Relaxed structures: GaAl3N2Sb2

In GaAl3N2Sb2, every Sb atom was replaced by P, As or Bi. Each began in the structure of GaAl3N2Sb2, and the atoms and the lattice relaxed within its symmetry.

GaAl3N2Sb2 (Cmm2), relaxed in PBEsol (our DFT code):
{"group": "Cmm2", "cell": {"a": 6.259, "b": 8.251, "c": 5.761}, "sites": [["Al", "2b", 0, 0.5, 0.8902], ["Al", "4c", 0.25, 0.25, 0.5941], ["Ga", "2a", 0, 0, 0.8525], ["N", "4e", 0, 0.2984, 0.7508], ["Sb", "4d", 0.2333, 0, 0.2837]]}

GaAl3N2Sb2 (Cmm2), relaxed in r2SCAN+D3(BJ)+SOC (our DFT code):
{"group": "Cmm2", "cell": {"a": 6.253, "b": 8.243, "c": 5.745}, "sites": [["Al", "2b", 0, 0.5, 0.8908], ["Al", "4c", 0.25, 0.25, 0.5943], ["Ga", "2a", 0, 0, 0.8585], ["N", "4e", 0, 0.3005, 0.7479], ["Sb", "4d", 0.2333, 0, 0.2832]]}

GaAl3N2Sb2 (Cmm2), relaxed in HISS (our DFT code):
{"group": "Cmm2", "cell": {"a": 6.227, "b": 8.353, "c": 5.748}, "sites": [["Al", "2b", 0, 0.5, 0.8865], ["Al", "4c", 0.25, 0.25, 0.593], ["Ga", "2a", 0, 0, 0.8597], ["N", "4e", 0, 0.3039, 0.7446], ["Sb", "4d", 0.2277, 0, 0.2893]]}

GaAl3N2Sb2 (Cmm2), relaxed in HSE06 (our DFT code):
{"group": "Cmm2", "cell": {"a": 6.252, "b": 8.343, "c": 5.775}, "sites": [["Al", "2b", 0, 0.5, 0.8877], ["Al", "4c", 0.25, 0.25, 0.5939], ["Ga", "2a", 0, 0, 0.8543], ["N", "4e", 0, 0.3021, 0.7472], ["Sb", "4d", 0.2288, 0, 0.2879]]}

GaAl3N2Sb2 (Cmm2), relaxed in LDA (CP2K):
{"group": "Cmm2", "cell": {"a": 6.227, "b": 8.171, "c": 5.694}, "sites": [["Al", "2b", 0, 0.5, 0.8912], ["Al", "4c", 0.25, 0.25, 0.5934], ["Ga", "2a", 0, 0, 0.8539], ["N", "4e", 0, 0.2982, 0.75], ["Sb", "4d", 0.2331, 0, 0.284]]}

GaAl3N2P2 (Cmm2), relaxed in PBEsol (our DFT code):
{"group": "Cmm2", "cell": {"a": 6.949, "b": 7.014, "c": 4.899}, "sites": [["Al", "2b", 0, 0.5, 0.9401], ["Al", "4c", 0.25, 0.25, 0.555], ["Ga", "2a", 0, 0, 0.9598], ["N", "4e", 0, 0.2556, 0.7435], ["P", "4d", 0.2454, 0.5, 0.2516]]}

GaAl3N2P2 (Cmm2), relaxed in r2SCAN+D3(BJ)+SOC (our DFT code):
{"group": "Cmm2", "cell": {"a": 6.929, "b": 6.996, "c": 4.884}, "sites": [["Al", "2b", 0, 0.5, 0.9422], ["Al", "4c", 0.25, 0.25, 0.5536], ["Ga", "2a", 0, 0, 0.9607], ["N", "4e", 0, 0.2563, 0.7433], ["P", "4d", 0.2458, 0.5, 0.2517]]}

GaAl3N2P2 (Cmm2), relaxed in HSE06 (our DFT code):
{"group": "Cmm2", "cell": {"a": 6.956, "b": 7.017, "c": 4.897}, "sites": [["Al", "2b", 0, 0.5, 0.9419], ["Al", "4c", 0.25, 0.25, 0.5537], ["Ga", "2a", 0, 0, 0.9603], ["N", "4e", 0, 0.256, 0.7434], ["P", "4d", 0.2456, 0.5, 0.2517]]}

GaAl3N2As2 (Cmm2), relaxed in r2SCAN (our DFT code):
{"group": "Cmm2", "cell": {"a": 7.061, "b": 7.174, "c": 5.006}, "sites": [["Al", "2b", 0, 0.5, 0.9314], ["Al", "4c", 0.25, 0.25, 0.5625], ["As", "4d", 0.2445, 0.5, 0.2528], ["Ga", "2a", 0, 0, 0.9523], ["N", "4e", 0, 0.2577, 0.7428]]}

GaAl3N2As2 (Cmm2), relaxed in r2SCAN+D3(BJ)+SOC (our DFT code):
{"group": "Cmm2", "cell": {"a": 7.031, "b": 7.148, "c": 4.982}, "sites": [["Al", "2b", 0, 0.5, 0.9311], ["Al", "4c", 0.25, 0.25, 0.5629], ["As", "4d", 0.2445, 0.5, 0.253], ["Ga", "2a", 0, 0, 0.9512], ["N", "4e", 0, 0.2575, 0.743]]}

GaAl3N2As2 (Cmm2), relaxed in HSE06 (our DFT code):
{"group": "Cmm2", "cell": {"a": 7.066, "b": 7.176, "c": 4.994}, "sites": [["Al", "2b", 0, 0.5, 0.9301], ["Al", "4c", 0.25, 0.25, 0.5634], ["As", "4d", 0.2443, 0.5, 0.2529], ["Ga", "2a", 0, 0, 0.951], ["N", "4e", 0, 0.2571, 0.7431]]}

GaAl3N2Bi2 (Cmm2), unstable to distortion according to a learned potential, relaxed in PBEsol (our DFT code):
{"group": "Cmm2", "cell": {"a": 6.356, "b": 8.253, "c": 6.001}, "sites": [["Al", "2b", 0, 0.5, 0.8799], ["Al", "4c", 0.25, 0.25, 0.6067], ["Bi", "4d", 0.24, 0, 0.2805], ["Ga", "2a", 0, 0, 0.8454], ["N", "4e", 0, 0.2978, 0.7501]]}

GaAl3N2Bi2 (Cmm2), unstable to distortion according to a learned potential, relaxed in r2SCAN+D3(BJ)+SOC (our DFT code):
{"group": "Cmm2", "cell": {"a": 6.373, "b": 8.258, "c": 5.954}, "sites": [["Al", "2b", 0, 0.5, 0.8804], ["Al", "4c", 0.25, 0.25, 0.6087], ["Bi", "4d", 0.2402, 0, 0.2803], ["Ga", "2a", 0, 0, 0.848], ["N", "4e", 0, 0.3003, 0.7469]]}

GaAl3N2Bi2 (Cmm2), unstable to distortion according to a learned potential, relaxed in HISS (our DFT code):
{"group": "Cmm2", "cell": {"a": 6.293, "b": 8.441, "c": 5.935}, "sites": [["Al", "2b", 0, 0.5, 0.8746], ["Al", "4c", 0.25, 0.25, 0.6027], ["Bi", "4d", 0.2368, 0, 0.2877], ["Ga", "2a", 0, 0, 0.8584], ["N", "4e", 0, 0.3045, 0.7432]]}

GaAl3N2Bi2 (Cmm2), unstable to distortion according to a learned potential, relaxed in HSE06 (our DFT code):
{"group": "Cmm2", "cell": {"a": 6.326, "b": 8.446, "c": 5.958}, "sites": [["Al", "2b", 0, 0.5, 0.875], ["Al", "4c", 0.25, 0.25, 0.6034], ["Bi", "4d", 0.2369, 0, 0.2873], ["Ga", "2a", 0, 0, 0.8516], ["N", "4e", 0, 0.3024, 0.7461]]}

GaAl3N2Bi2 (Cmm2), unstable to distortion according to a learned potential, relaxed in LDA (CP2K):
{"group": "Cmm2", "cell": {"a": 6.307, "b": 8.2, "c": 5.911}, "sites": [["Al", "2b", 0, 0.5, 0.8814], ["Al", "4c", 0.25, 0.25, 0.6045], ["Bi", "4d", 0.2391, 0, 0.2816], ["Ga", "2a", 0, 0, 0.8482], ["N", "4e", 0, 0.2984, 0.7491]]}

GaAl3N2Bi2 (Cmm2), held on the lattice of GaAl3N2Sb2, relaxed in r2SCAN (our DFT code):
{"group": "Cmm2", "cell": {"a": 6.264, "b": 8.296, "c": 5.799}, "sites": [["Al", "2b", 0, 0.5, 0.8807], ["Al", "4c", 0.25, 0.25, 0.6027], ["Bi", "4d", 0.2402, 0, 0.2814], ["Ga", "2a", 0, 0, 0.8495], ["N", "4e", 0, 0.2993, 0.7508]]}

GaAl3N2Bi2 (Cmm2), held on the lattice of GaAl3N2Sb2, relaxed in PBEsol (our DFT code):
{"group": "Cmm2", "cell": {"a": 6.26, "b": 8.252, "c": 5.759}, "sites": [["Al", "2b", 0, 0.5, 0.8788], ["Al", "4c", 0.25, 0.25, 0.6026], ["Bi", "4d", 0.2405, 0, 0.2805], ["Ga", "2a", 0, 0, 0.8418], ["N", "4e", 0, 0.2949, 0.7566]]}

GaAl3N2Bi2 (Cmm2), held on the lattice of GaAl3N2Sb2, relaxed in r2SCAN+D3(BJ)+SOC (our DFT code):
{"group": "Cmm2", "cell": {"a": 6.252, "b": 8.241, "c": 5.747}, "sites": [["Al", "2b", 0, 0.5, 0.8806], ["Al", "4c", 0.25, 0.25, 0.6045], ["Bi", "4d", 0.2409, 0, 0.2801], ["Ga", "2a", 0, 0, 0.8444], ["N", "4e", 0, 0.2979, 0.7529]]}

GaAl3N2Bi2 (Cmm2), held on the lattice of GaAl3N2Sb2, relaxed in HSE06 (our DFT code):
{"group": "Cmm2", "cell": {"a": 6.252, "b": 8.344, "c": 5.775}, "sites": [["Al", "2b", 0, 0.5, 0.8781], ["Al", "4c", 0.25, 0.25, 0.6017], ["Bi", "4d", 0.2375, 0, 0.2849], ["Ga", "2a", 0, 0, 0.8453], ["N", "4e", 0, 0.2995, 0.7517]]}
